Relaxed structures from a DFT study of B on P's site in InP (F-43m)

They can include metastable forms and reference structures, such as a clean host or a free molecule. Learned potentials proposed many of the starting structures, and made any amorphous part.

A periodic cell (BIn27P26, charge -2), relaxed in r2SCAN+rVV10:
54
Lattice="-8.8286 0 8.8286 0 8.8286 8.8286 -8.8286 8.8286 0" pbc="T T T"
In -5.887 2.95 2.941
In -8.843 5.923 2.96
In -11.743 8.821 2.953
P -4.413 4.429 4.412
P -7.324 7.393 4.384
P -10.28 10.332 4.394
In -8.829 2.948 5.937
In -2.941 2.945 5.881
In -5.914 5.9 5.881
In -14.699 8.82 5.911
In -8.839 8.822 5.856
P -4.405 7.36 7.346
P -7.356 10.302 7.342
P -7.298 4.381 7.391
P -10.285 7.34 7.365
P -13.254 10.331 7.372
P -10.295 13.254 7.355
In -11.72 2.947 8.827
In -8.823 5.837 8.83
In -14.696 5.924 8.811
In -11.793 8.821 8.814
In -5.882 8.833 8.823
In -8.823 11.781 8.83
In -11.767 14.728 8.848
In -17.466 9.002 9.021
In -14.87 11.587 8.993
P -13.267 13.215 10.248
P -7.354 7.346 10.301
P -13.268 7.393 10.328
B -16.189 10.333 10.296
P -10.311 10.303 10.297
P -4.4 10.3 10.302
P -7.354 13.267 10.3
P -10.272 16.216 10.271
P -10.267 4.384 10.354
In -14.906 9.01 11.574
In -17.491 11.594 11.608
In -11.773 5.903 11.743
In -8.829 8.836 11.773
In -11.816 11.78 11.776
In -14.712 14.669 11.768
P -10.305 7.362 13.25
P -13.283 10.251 13.199
P -16.233 13.215 13.213
P -10.293 13.221 13.244
P -13.247 16.169 13.234
P -7.353 10.3 13.258
In -11.771 8.879 14.712
In -14.707 11.78 14.667
In -17.629 14.73 14.715
In -11.769 14.703 14.715
P -10.255 10.246 16.23
P -13.24 13.22 16.19
P -16.212 16.22 16.213

A periodic cell (BIn27P26), relaxed in r2SCAN+rVV10:
54
Lattice="-8.8286 0 8.8286 0 8.8286 8.8286 -8.8286 8.8286 0" pbc="T T T"
In -5.889 2.946 2.941
In -11.728 8.847 2.938
In -8.833 5.914 2.962
P -4.409 4.401 4.418
P -7.321 7.374 4.398
P -10.237 10.334 4.372
In -8.838 2.947 5.936
In -11.761 5.897 5.896
In -5.887 5.899 5.887
In -14.716 8.845 5.924
In -8.813 8.841 5.867
In -11.766 11.78 5.891
P -7.328 4.401 7.389
P -10.297 7.38 7.364
P -4.405 7.354 7.357
P -13.288 10.335 7.419
P -7.341 10.305 7.351
P -10.291 13.228 7.365
In -11.72 2.944 8.821
In -14.696 5.912 8.823
In -8.832 5.894 8.829
In -2.936 5.9 8.835
In -11.795 8.845 8.847
In -5.877 8.841 8.833
In -8.813 11.772 8.844
In -17.475 8.98 8.998
In -14.89 11.706 9.02
P -10.263 4.393 10.332
P -13.259 7.373 10.333
P -7.346 7.354 10.311
B -16.179 10.269 10.303
P -10.304 10.306 10.316
P -4.395 10.304 10.301
P -13.258 13.229 10.294
P -7.351 13.256 10.306
P -10.271 16.197 10.276
In -14.877 8.99 11.612
In -17.457 11.703 11.604
In -11.77 5.898 11.768
In -8.825 8.84 11.781
In -11.799 11.78 11.798
In -14.687 14.732 11.798
P -13.27 10.245 13.214
P -16.188 13.23 13.231
P -10.302 7.353 13.251
P -7.358 10.304 13.263
P -10.294 13.232 13.259
P -13.22 16.216 13.262
In -8.822 5.9 14.718
In -11.766 8.869 14.72
In -14.683 11.779 14.688
P -10.255 10.235 16.23
P -13.223 13.231 16.194
P -16.206 16.194 16.209

A periodic cell (BIn27P26, atomic moments summing to 1.2 μB), relaxed in r2SCAN+rVV10:
54
Lattice="-8.8286 0 8.8286 0 8.8286 8.8286 -8.8286 8.8286 0" pbc="T T T"
In -8.818 5.929 2.94
P -4.414 4.415 4.411
P -7.326 7.396 4.389
P -10.296 10.278 4.415
In -8.83 2.956 5.885
In -2.941 2.967 5.884
In -11.766 5.883 5.886
In -5.895 5.896 5.882
In -8.824 8.816 5.89
P -7.328 4.369 7.381
P -10.288 7.33 7.368
P -4.415 7.35 7.359
P -13.239 10.278 7.357
P -7.354 10.298 7.356
P -10.292 13.244 7.361
In -11.767 2.956 8.823
In -14.713 5.93 8.835
In -8.819 5.852 8.836
In -2.939 5.899 8.831
In -11.766 8.818 8.831
In -5.886 8.835 8.83
In -8.819 11.776 8.833
In -8.723 0.228 8.923
In -14.823 11.604 8.919
P -10.272 4.368 10.326
P -7.354 7.345 10.298
P -13.265 7.398 10.328
B -16.174 10.283 10.311
P -10.295 10.298 10.3
P -4.411 10.297 10.3
P -13.27 13.192 10.275
P -7.353 13.254 10.299
P -10.266 16.229 10.277
In -14.82 9.046 11.669
In -17.56 11.605 11.664
In -11.774 5.898 11.762
In -8.822 8.834 11.767
In -11.772 11.782 11.776
In -5.888 11.777 11.764
In -14.722 14.682 11.762
In -11.775 17.647 11.771
P -10.295 7.352 13.239
P -13.233 10.294 13.248
P -7.352 10.298 13.242
P -16.207 13.193 13.216
P -10.287 13.254 13.23
P -13.248 16.154 13.233
In -8.82 5.9 14.714
In -11.771 8.831 14.712
In -14.704 11.782 14.711
In -14.71 17.646 14.705
P -10.304 10.298 16.177
P -13.249 13.256 16.195
P -16.205 16.228 16.214

A periodic cell (BIn64P63, atomic moments summing to 1.2 μB), relaxed in r2SCAN+rVV10:
128
Lattice="-11.7714 0 11.7714 0 11.7714 11.7714 -11.7714 11.7714 0" pbc="T T T"
In -8.833 5.901 2.939
In -2.925 5.862 2.938
In -11.76 8.881 2.938
P -4.416 4.407 4.413
P -7.357 7.361 4.415
P -10.263 10.347 4.381
P -13.233 13.227 4.407
In -2.932 2.944 5.876
In -11.769 5.899 5.879
In -5.888 5.889 5.884
In -14.712 8.831 5.885
In -8.831 8.853 5.869
In -11.763 11.758 5.878
In -5.886 11.771 5.886
In -11.767 17.632 5.867
P -7.358 4.407 7.356
P -10.285 7.354 7.357
P -4.413 7.353 7.359
P -13.236 10.29 7.364
P -7.354 10.296 7.362
P -16.185 13.236 7.358
P -10.299 13.241 7.352
P -13.241 16.179 7.362
In -5.897 2.944 8.84
In -11.779 2.952 8.832
In -8.834 5.863 8.845
In -17.659 8.831 8.831
In -11.766 8.816 8.835
In -5.889 8.824 8.833
In -14.71 11.766 8.833
In -8.829 11.775 8.826
In -2.942 11.772 8.829
In -11.764 14.711 8.831
In -14.712 17.661 8.833
P -10.281 4.363 10.333
P -13.237 7.338 10.307
P -7.362 7.345 10.305
P -16.181 10.291 10.308
P -10.297 10.296 10.3
P -4.417 10.298 10.3
P -19.137 13.227 10.31
P -13.24 13.239 10.303
P -7.357 13.242 10.3
P -16.183 16.178 10.303
P -10.3 16.189 10.303
P -13.24 19.132 10.303
In -14.71 2.951 11.766
In -17.664 5.899 11.774
In -11.77 5.85 11.774
In -14.709 8.816 11.777
In -8.835 8.82 11.776
In -20.605 8.881 11.783
In -2.92 8.858 11.775
In -17.667 11.758 11.782
In -11.77 11.767 11.774
In -5.885 11.776 11.772
In -14.712 14.71 11.778
In -8.827 14.718 11.772
In -17.679 17.631 11.777
In -11.765 17.67 11.778
In -11.671 0.231 11.865
In -20.719 14.539 11.867
P -10.3 7.334 13.244
P -13.243 10.296 13.246
P -7.359 10.295 13.24
P -16.191 13.242 13.244
P -10.3 13.242 13.243
P -4.41 13.24 13.243
P -19.17 16.124 13.221
P -13.239 16.189 13.243
P -7.36 16.19 13.245
P -16.184 19.126 13.229
P -10.299 19.149 13.244
P -13.199 22.127 13.213
P -13.207 4.36 13.264
P -16.186 7.354 13.258
P -19.166 10.349 13.281
B -22.062 13.214 13.254
In -20.706 11.991 14.617
In -23.442 14.538 14.602
In -11.768 8.821 14.709
In -5.894 8.817 14.709
In -17.676 8.855 14.713
In -14.718 11.775 14.714
In -8.831 11.768 14.712
In -17.668 14.717 14.722
In -11.771 14.718 14.716
In -5.888 14.712 14.708
In -20.605 17.619 14.71
In -14.707 17.669 14.713
In -14.707 23.531 14.709
P -22.094 16.127 16.147
P -13.238 7.344 16.182
P -16.181 10.296 16.189
P -10.304 10.295 16.185
P -19.121 13.234 16.195
P -13.243 13.243 16.186
P -7.359 13.239 16.184
P -16.179 16.19 16.181
P -10.298 16.19 16.183
P -19.136 19.107 16.178
P -13.23 19.149 16.174
P -16.191 22.06 16.179
In -8.834 8.816 17.649
In -20.593 14.719 17.648
In -14.71 8.824 17.654
In -11.771 11.776 17.658
In -5.889 11.767 17.653
In -14.716 14.716 17.657
In -8.835 14.712 17.655
In -17.657 17.653 17.657
P -13.244 10.298 19.126
P -16.185 13.238 19.13
P -10.3 13.241 19.134
P -19.133 16.19 19.136
P -13.24 16.192 19.119
P -22.086 19.126 19.131
P -16.186 19.127 19.129
P -19.134 22.06 19.123
In -11.769 8.857 20.622
In -17.657 14.716 20.599
In -20.601 17.669 20.607
In -14.715 17.654 20.6
In -20.605 23.531 20.606
P -13.252 13.243 22.063
P -16.194 16.191 22.075
P -19.141 19.149 22.084
P -22.101 22.124 22.113

A periodic cell (BIn64P63, charge -2), relaxed in r2SCAN+rVV10:
128
Lattice="-11.7714 0 11.7714 0 11.7714 11.7714 -11.7714 11.7714 0" pbc="T T T"
In -5.873 2.938 2.943
In -8.832 5.897 2.94
In -11.776 8.863 2.948
In -14.675 11.764 2.948
P -4.409 4.416 4.418
P -7.356 7.363 4.415
P -10.272 10.326 4.384
P -13.212 13.27 4.384
In -11.776 11.765 5.846
In -8.829 2.938 5.899
In -11.773 5.886 5.894
In -5.888 5.886 5.883
In -8.847 8.849 5.865
In -17.65 11.764 5.893
In -14.694 14.696 5.865
P -10.304 13.24 7.342
P -7.353 4.416 7.363
P -10.29 7.354 7.357
P -4.414 7.359 7.357
P -13.238 10.298 7.354
P -7.357 10.298 7.352
P -16.185 13.251 7.357
P -13.246 16.187 7.351
In -14.711 5.877 8.833
In -8.845 5.864 8.849
In -11.774 8.817 8.825
In -5.888 8.833 8.831
In -14.721 11.764 8.822
In -8.834 11.773 8.816
In -17.677 14.696 8.849
In -11.771 14.71 8.816
In -14.712 17.657 8.83
In -11.77 2.94 8.871
In -20.594 11.765 8.869
P -10.266 4.381 10.331
P -13.235 7.345 10.307
P -7.354 7.352 10.297
P -16.188 10.298 10.305
P -10.299 10.294 10.298
P -4.409 10.298 10.3
P -13.246 13.241 10.296
P -7.356 13.237 10.3
P -19.158 13.271 10.331
P -16.191 16.188 10.296
P -10.303 16.185 10.298
P -13.244 19.135 10.299
In -14.673 2.94 11.773
In -11.771 5.839 11.773
In -17.65 5.886 11.77
In -14.717 8.817 11.769
In -8.831 8.814 11.775
In -20.595 8.863 11.767
In -17.695 11.764 11.766
In -11.775 11.766 11.768
In -5.873 11.773 11.778
In -14.727 14.71 11.772
In -8.826 14.716 11.769
In -17.678 17.635 11.788
In -11.769 17.669 11.774
In -14.694 20.62 11.79
In -20.778 14.53 11.95
In -23.364 11.945 11.951
P -10.299 7.34 13.244
P -13.244 10.295 13.245
P -7.355 10.294 13.243
B -22.071 13.24 13.243
P -16.2 13.24 13.239
P -10.3 13.24 13.243
P -4.399 13.239 13.248
P -19.158 16.151 13.21
P -13.244 16.185 13.24
P -7.355 16.184 13.247
P -16.185 19.125 13.233
P -10.3 19.142 13.243
P -13.212 22.098 13.215
P -13.212 4.38 13.277
P -16.186 7.355 13.254
P -19.159 10.328 13.271
In -20.778 11.945 14.536
In -23.364 14.529 14.536
In -14.694 5.864 14.698
In -17.678 8.849 14.696
In -11.768 8.814 14.712
In -14.727 11.773 14.709
In -8.825 11.766 14.718
In -17.697 14.713 14.714
In -11.774 14.716 14.718
In -20.6 17.61 14.715
In -14.721 17.658 14.716
In -17.653 20.588 14.718
P -13.246 7.351 16.189
P -16.191 10.299 16.186
P -10.3 10.294 16.189
P -19.159 13.211 16.155
P -13.243 13.237 16.187
P -7.353 13.24 16.19
P -22.104 16.151 16.155
P -16.189 16.174 16.18
P -10.296 16.184 16.188
P -19.134 19.116 16.18
P -13.239 19.125 16.183
P -16.182 22.069 16.182
In -17.678 11.789 17.636
In -20.6 14.713 17.616
In -23.526 17.635 17.636
In -14.712 8.833 17.655
In -11.765 11.773 17.671
In -14.718 14.713 17.663
In -17.66 17.648 17.655
In -20.596 20.589 17.662
In -14.714 20.595 17.657
P -13.243 10.298 19.134
P -16.186 13.231 19.129
P -10.295 13.239 19.144
P -19.134 16.174 19.125
P -13.236 16.174 19.135
P -22.082 19.126 19.129
P -16.185 19.119 19.13
P -19.132 22.07 19.133
In -14.693 11.788 20.621
In -17.652 14.713 20.596
In -20.598 17.658 20.593
In -23.524 20.621 20.621
In -17.657 20.595 20.601
P -13.212 13.209 22.103
P -16.18 16.174 22.079
P -19.132 19.125 22.076
P -22.1 22.099 22.103

A periodic cell (BIn64P63, charge -1, atomic moments summing to 0.6 μB), relaxed in r2SCAN+rVV10:
128
Lattice="-11.7714 0 11.7714 0 11.7714 11.7714 -11.7714 11.7714 0" pbc="T T T"
In -5.899 8.835 2.937
In -11.774 8.854 2.945
In -14.672 11.771 2.935
P -4.406 4.406 4.411
P -7.354 7.345 4.417
P -10.27 10.313 4.393
P -13.177 13.272 4.352
In -11.765 11.77 5.85
In -11.773 5.884 5.888
In -5.882 5.874 5.887
In -14.713 8.831 5.887
In -8.831 8.834 5.874
In -17.651 11.772 5.89
In -14.682 14.699 5.855
P -13.239 10.311 7.348
P -10.295 13.242 7.341
P -7.36 4.406 7.364
P -10.299 7.354 7.36
P -4.414 7.351 7.357
P -7.357 10.296 7.359
P -16.185 13.252 7.358
P -13.239 16.178 7.351
In -14.712 5.884 8.832
In -8.835 5.872 8.843
In -17.656 8.831 8.832
In -11.772 8.835 8.822
In -5.885 8.826 8.831
In -14.718 11.773 8.827
In -8.831 11.775 8.821
In -11.763 14.707 8.82
In -14.717 17.645 8.826
In -11.767 20.603 8.839
In -11.784 2.937 8.859
In -20.604 11.766 8.866
In -17.688 14.699 8.86
P -10.296 4.4 10.325
P -13.247 7.37 10.296
P -7.359 7.352 10.305
P -16.195 10.312 10.305
P -10.298 10.3 10.301
P -4.413 10.296 10.302
P -13.243 13.244 10.299
P -7.354 13.241 10.299
P -16.193 16.177 10.306
P -10.3 16.183 10.299
P -13.245 19.116 10.298
P -19.192 13.269 10.364
In -14.676 2.94 11.764
In -17.651 5.884 11.769
In -11.786 5.881 11.765
In -14.722 8.834 11.771
In -8.832 8.825 11.778
In -20.593 8.854 11.767
In -17.697 11.767 11.781
In -11.772 11.771 11.771
In -5.877 11.775 11.776
In -14.722 14.705 11.78
In -8.825 14.714 11.77
In -17.675 17.639 11.783
In -11.764 17.661 11.777
In -14.696 20.609 11.777
In -23.368 11.92 11.91
In -20.797 14.615 11.948
P -10.299 7.347 13.244
P -16.183 7.354 13.246
P -13.242 10.299 13.245
P -7.355 10.3 13.244
B -22.075 13.19 13.25
P -16.202 13.24 13.246
P -10.298 13.242 13.244
P -4.395 13.242 13.239
P -19.164 16.16 13.236
P -13.243 16.183 13.242
P -7.353 16.183 13.245
P -16.186 19.125 13.241
P -10.298 19.141 13.242
P -13.207 22.095 13.209
P -13.213 4.395 13.26
P -19.155 10.315 13.279
In -23.341 14.623 14.536
In -20.76 11.918 14.564
In -14.698 5.873 14.705
In -11.766 8.824 14.712
In -14.722 11.774 14.712
In -8.826 11.771 14.717
In -17.688 14.708 14.726
In -11.773 14.713 14.717
In -5.875 14.706 14.707
In -20.589 17.654 14.73
In -14.717 17.655 14.717
In -8.833 17.661 14.708
In -17.647 20.606 14.717
P -13.239 7.353 16.185
P -16.186 10.296 16.186
P -10.299 10.3 16.188
P -19.153 13.205 16.164
P -13.243 13.239 16.188
P -7.353 13.243 16.188
P -22.079 16.176 16.169
P -16.19 16.18 16.185
P -10.297 16.182 16.188
P -19.119 19.141 16.193
P -13.242 19.13 16.185
P -16.17 22.083 16.182
In -17.669 11.777 17.645
In -20.587 14.713 17.628
In -23.533 17.647 17.647
In -14.712 8.827 17.655
In -11.767 11.774 17.666
In -14.717 14.714 17.662
In -8.835 14.705 17.666
In -17.655 17.656 17.659
In -20.597 20.605 17.667
P -13.242 10.295 19.128
P -16.185 13.235 19.129
P -10.301 13.24 19.148
P -19.127 16.181 19.127
P -13.241 16.182 19.133
P -22.07 19.125 19.129
P -16.183 19.128 19.132
P -19.128 22.081 19.139
In -14.7 11.776 20.612
In -17.651 14.715 20.598
In -20.595 17.656 20.598
P -13.218 13.203 22.096
P -16.178 16.179 22.076
P -19.126 19.128 22.073
P -22.1 22.077 22.088

A periodic cell (BIn27P26, net moment 2 μB), relaxed in HSE06:
54
Lattice="-8.8286 0 8.8286 0 8.8286 8.8286 -8.8286 8.8286 0" pbc="T T T"
In -8.814 5.932 2.939
P -4.409 4.407 4.415
P -7.321 7.391 4.397
P -10.282 10.267 4.402
In -2.939 2.958 5.884
In -11.768 5.887 5.884
In -5.883 5.89 5.881
In -8.812 8.808 5.894
In -2.941 8.823 5.886
P -7.346 4.381 7.369
P -10.293 7.343 7.367
P -4.411 7.345 7.359
P -13.253 10.268 7.368
P -7.353 10.299 7.36
P -10.294 13.237 7.358
In -14.715 5.932 8.841
In -8.824 5.863 8.829
In -2.935 5.893 8.826
In -11.764 8.813 8.844
In -5.886 8.828 8.829
In -8.818 11.775 8.837
In -8.75 0.201 8.891
In -14.808 11.667 8.89
P -10.279 4.375 10.306
P -7.354 7.344 10.297
P -13.26 7.394 10.334
B -16.163 10.242 10.319
P -10.293 10.298 10.303
P -4.415 10.3 10.299
P -13.267 13.198 10.289
P -7.354 13.258 10.3
P -10.266 16.229 10.275
In -14.792 9.01 11.703
In -17.582 11.668 11.686
In -11.772 5.89 11.77
In -8.822 8.826 11.767
In -2.949 8.815 11.759
In -11.766 11.775 11.78
In -5.89 11.777 11.764
In -14.718 14.691 11.765
P -10.297 7.348 13.242
P -7.356 10.3 13.238
P -16.191 13.2 13.223
P -10.289 13.265 13.225
P -13.248 16.168 13.232
P -13.228 10.299 13.254
In -8.828 5.893 14.716
In -5.894 8.813 14.701
In -14.698 11.775 14.721
In -8.838 11.784 14.701
P -10.309 10.308 16.172
P -13.254 13.268 16.196
P -16.207 16.226 16.212
In -11.78 11.781 17.645

A periodic cell (BIn27P26, charge -1, net moment 1 μB), relaxed in HSE06:
54
Lattice="-8.8286 0 8.8286 0 8.8286 8.8286 -8.8286 8.8286 0" pbc="T T T"
In -11.742 8.824 2.934
In -8.838 5.905 2.951
P -4.415 4.407 4.41
P -7.333 7.367 4.394
P -10.249 10.32 4.366
In -8.84 2.94 5.918
In -2.942 2.948 5.883
In -5.893 5.896 5.882
In -14.717 8.824 5.91
In -8.822 8.824 5.86
P -7.351 10.3 7.343
P -7.341 4.401 7.374
P -10.303 7.367 7.352
P -4.412 7.358 7.354
P -13.288 10.32 7.405
P -10.297 13.234 7.359
In -11.733 2.939 8.815
In -14.7 5.906 8.818
In -8.837 5.882 8.818
In -2.943 5.896 8.832
In -11.795 8.824 8.834
In -5.884 8.835 8.827
In -8.821 11.768 8.832
In -17.489 8.97 8.982
In -14.897 11.696 9.005
P -10.275 4.397 10.316
P -7.352 7.348 10.301
P -13.262 7.371 10.324
B -16.186 10.262 10.297
P -10.31 10.3 10.303
P -4.399 10.299 10.298
P -13.26 13.227 10.287
P -7.355 13.252 10.298
P -10.276 16.196 10.273
In -14.879 8.973 11.613
In -17.467 11.696 11.595
In -11.771 5.895 11.76
In -8.826 8.835 11.77
In -11.802 11.77 11.787
In -5.891 11.769 11.763
In -14.697 14.713 11.784
P -10.3 7.358 13.242
P -13.27 10.252 13.213
P -16.193 13.232 13.227
P -10.296 13.229 13.244
P -7.355 10.299 13.255
P -13.229 16.197 13.252
In -8.823 5.895 14.712
In -11.77 8.858 14.712
In -14.694 11.771 14.682
In -11.767 14.707 14.715
P -10.266 10.25 16.215
P -13.237 13.229 16.188
P -16.205 16.192 16.203

A periodic cell (BIn27P26, charge -2), relaxed in HSE06:
54
Lattice="-8.8286 0 8.8286 0 8.8286 8.8286 -8.8286 8.8286 0" pbc="T T T"
In -5.883 2.953 2.943
In -8.84 5.914 2.955
In -11.746 8.821 2.952
P -4.41 4.427 4.415
P -7.334 7.384 4.388
P -10.283 10.322 4.398
In -8.826 2.947 5.927
In -5.911 5.899 5.882
In -14.702 8.822 5.91
In -8.837 8.822 5.859
In -11.77 11.769 5.883
P -4.407 7.36 7.35
P -7.359 10.299 7.349
P -7.312 4.389 7.384
P -10.29 7.344 7.362
P -13.253 10.322 7.371
P -10.299 13.255 7.354
In -11.731 2.948 8.829
In -8.825 5.848 8.828
In -14.699 5.915 8.816
In -11.791 8.822 8.816
In -5.882 8.832 8.825
In -8.828 11.782 8.825
In -11.769 14.728 8.849
In -17.471 9.004 9.013
In -14.873 11.595 8.992
P -10.272 4.39 10.341
P -7.354 7.349 10.3
P -13.263 7.385 10.319
B -16.186 10.328 10.295
P -10.302 10.299 10.296
P -4.405 10.298 10.304
P -13.264 13.22 10.262
P -7.355 13.254 10.3
P -10.275 16.209 10.279
In -14.899 9.01 11.582
In -17.491 11.596 11.607
In -11.772 5.901 11.745
In -8.828 8.833 11.772
In -11.804 11.779 11.772
In -14.71 14.68 11.771
P -10.304 7.361 13.247
P -13.272 10.268 13.209
P -16.22 13.22 13.216
P -10.293 13.224 13.245
P -13.243 16.173 13.241
P -7.349 10.299 13.25
In -11.771 8.873 14.712
In -14.71 11.779 14.676
In -17.631 14.729 14.713
In -11.767 14.706 14.715
P -10.265 10.262 16.22
P -13.24 13.225 16.188
P -16.203 16.21 16.209

A periodic cell (BIn27P26), relaxed in HSE06:
54
Lattice="-8.8286 0 8.8286 0 8.8286 8.8286 -8.8286 8.8286 0" pbc="T T T"
In -11.737 8.838 2.931
In -8.828 5.903 2.956
P -4.412 4.398 4.414
P -7.331 7.357 4.41
P -10.224 10.315 4.358
In -8.843 2.944 5.915
In -2.937 2.969 5.891
In -11.761 5.892 5.895
In -5.872 5.901 5.893
In -14.723 8.836 5.914
In -8.804 8.835 5.872
P -7.356 4.414 7.376
P -10.306 7.388 7.355
P -4.407 7.359 7.366
P -13.301 10.314 7.43
P -7.341 10.305 7.354
P -10.288 13.226 7.369
In -11.735 2.942 8.817
In -14.699 5.902 8.831
In -8.837 5.913 8.822
In -2.936 5.901 8.829
In -5.878 8.842 8.836
In -8.812 11.767 8.845
In -11.788 8.837 8.856
In -17.5 8.963 8.967
In -14.902 11.763 9.016
P -10.272 4.407 10.306
P -13.253 7.364 10.33
P -7.347 7.358 10.309
B -16.178 10.216 10.307
P -10.303 10.306 10.316
P -4.393 10.305 10.302
P -13.253 13.236 10.313
P -7.35 13.25 10.307
P -10.274 16.19 10.286
In -14.856 8.961 11.648
In -17.452 11.764 11.6
In -11.764 5.901 11.782
In -8.82 8.841 11.778
In -11.79 11.771 11.801
In -5.889 11.765 11.768
In -14.688 14.744 11.795
P -10.292 7.359 13.249
P -13.257 10.258 13.23
P -16.167 13.242 13.242
P -7.355 10.304 13.262
P -10.295 13.24 13.252
P -13.216 16.216 13.265
In -8.829 5.901 14.72
In -11.764 8.854 14.721
In -14.681 11.773 14.702
P -10.267 10.257 16.215
P -13.227 13.242 16.195
P -16.196 16.184 16.206

A periodic cell (BIn27P26), relaxed in DD-RSH-CAM:
54
Lattice="-8.8286 0 8.8286 0 8.8286 8.8286 -8.8286 8.8286 0" pbc="T T T"
In -8.813 5.933 2.938
P -4.41 4.409 4.414
P -7.319 7.393 4.397
P -10.285 10.267 4.404
In -2.94 2.958 5.884
In -11.768 5.886 5.885
In -5.885 5.889 5.882
In -8.813 8.808 5.895
In -2.941 8.822 5.886
P -7.344 4.379 7.37
P -10.291 7.34 7.367
P -4.411 7.346 7.359
P -13.251 10.268 7.366
P -7.354 10.299 7.36
P -10.294 13.238 7.359
In -14.716 5.933 8.841
In -8.823 5.86 8.831
In -2.936 5.892 8.828
In -11.762 8.812 8.843
In -5.886 8.828 8.83
In -8.817 11.775 8.837
In -8.751 0.204 8.89
In -14.808 11.66 8.891
P -10.278 4.373 10.309
P -7.354 7.345 10.297
P -13.261 7.396 10.335
B -16.164 10.246 10.318
P -10.292 10.299 10.302
P -4.416 10.3 10.299
P -13.267 13.196 10.286
P -7.354 13.259 10.3
P -10.266 16.231 10.272
In -14.79 9.012 11.705
In -17.581 11.661 11.686
In -11.771 5.89 11.768
In -8.822 8.827 11.767
In -2.951 8.814 11.759
In -11.764 11.776 11.78
In -5.891 11.776 11.764
In -14.719 14.688 11.764
P -10.296 7.348 13.242
P -7.356 10.301 13.238
P -16.194 13.198 13.222
P -10.287 13.268 13.224
P -13.249 16.165 13.231
P -13.226 10.301 13.256
In -8.826 5.893 14.716
In -5.893 8.812 14.7
In -14.699 11.777 14.721
In -8.838 11.785 14.7
P -10.311 10.31 16.17
P -13.255 13.269 16.197
P -16.209 16.228 16.212
In -11.781 11.782 17.645

A periodic cell (BIn27P26, charge -1, net moment 1 μB), relaxed in DD-RSH-CAM:
54
Lattice="-8.8286 0 8.8286 0 8.8286 8.8286 -8.8286 8.8286 0" pbc="T T T"
In -11.74 8.825 2.934
In -8.838 5.906 2.952
P -4.415 4.407 4.409
P -7.332 7.368 4.394
P -10.249 10.324 4.365
In -8.84 2.94 5.92
In -2.943 2.948 5.883
In -5.892 5.896 5.882
In -14.716 8.824 5.912
In -8.823 8.824 5.859
P -7.351 10.3 7.342
P -7.338 4.401 7.374
P -10.303 7.368 7.352
P -4.412 7.359 7.353
P -13.288 10.324 7.405
P -10.297 13.234 7.359
In -11.731 2.939 8.815
In -14.7 5.906 8.817
In -8.837 5.88 8.818
In -2.943 5.895 8.831
In -11.796 8.825 8.834
In -5.885 8.835 8.828
In -8.821 11.767 8.832
In -17.49 8.968 8.981
In -14.896 11.695 9.005
P -10.275 4.397 10.319
P -7.352 7.347 10.301
P -13.263 7.372 10.326
B -16.186 10.262 10.297
P -10.311 10.301 10.303
P -4.399 10.3 10.297
P -13.26 13.227 10.284
P -7.355 13.253 10.298
P -10.276 16.196 10.272
In -14.878 8.972 11.614
In -17.467 11.696 11.595
In -11.771 5.895 11.761
In -8.825 8.835 11.77
In -11.803 11.77 11.787
In -5.891 11.769 11.763
In -14.697 14.712 11.784
P -10.301 7.359 13.242
P -13.271 10.25 13.212
P -16.195 13.232 13.228
P -10.296 13.228 13.244
P -7.355 10.299 13.256
P -13.229 16.198 13.251
In -8.824 5.895 14.712
In -11.77 8.859 14.712
In -14.694 11.771 14.681
In -11.767 14.706 14.715
P -10.266 10.248 16.216
P -13.236 13.228 16.188
P -16.207 16.192 16.202

A periodic cell (BIn27P26, charge -2), relaxed in DD-RSH-CAM:
54
Lattice="-8.8286 0 8.8286 0 8.8286 8.8286 -8.8286 8.8286 0" pbc="T T T"
In -5.883 2.953 2.942
In -8.84 5.915 2.956
In -11.746 8.821 2.952
P -4.411 4.428 4.415
P -7.332 7.385 4.388
P -10.284 10.324 4.398
In -8.826 2.947 5.929
In -2.941 2.942 5.883
In -5.91 5.9 5.881
In -14.701 8.822 5.91
In -8.838 8.822 5.859
P -4.407 7.361 7.349
P -7.358 10.3 7.348
P -7.309 4.388 7.385
P -10.289 7.344 7.363
P -13.253 10.324 7.371
P -10.298 13.256 7.354
In -11.729 2.948 8.828
In -8.825 5.845 8.829
In -14.698 5.915 8.815
In -11.791 8.822 8.816
In -5.882 8.832 8.825
In -8.827 11.781 8.826
In -11.769 14.728 8.848
In -17.471 9.003 9.014
In -14.87 11.595 8.99
P -10.271 4.389 10.344
P -7.354 7.348 10.3
P -13.264 7.386 10.321
B -16.187 10.33 10.295
P -10.304 10.3 10.296
P -4.404 10.299 10.304
P -13.264 13.219 10.259
P -7.355 13.256 10.3
P -10.275 16.21 10.276
In -14.899 9.009 11.581
In -17.492 11.597 11.609
In -11.772 5.901 11.745
In -8.828 8.833 11.772
In -11.806 11.779 11.773
In -14.711 14.678 11.77
P -10.304 7.362 13.248
P -13.274 10.264 13.207
P -16.223 13.22 13.216
P -10.293 13.223 13.245
P -13.244 16.173 13.24
P -7.35 10.299 13.252
In -11.771 8.874 14.712
In -14.71 11.779 14.674
In -17.632 14.729 14.713
In -11.767 14.705 14.715
P -10.264 10.259 16.222
P -13.24 13.224 16.188
P -16.205 16.211 16.209
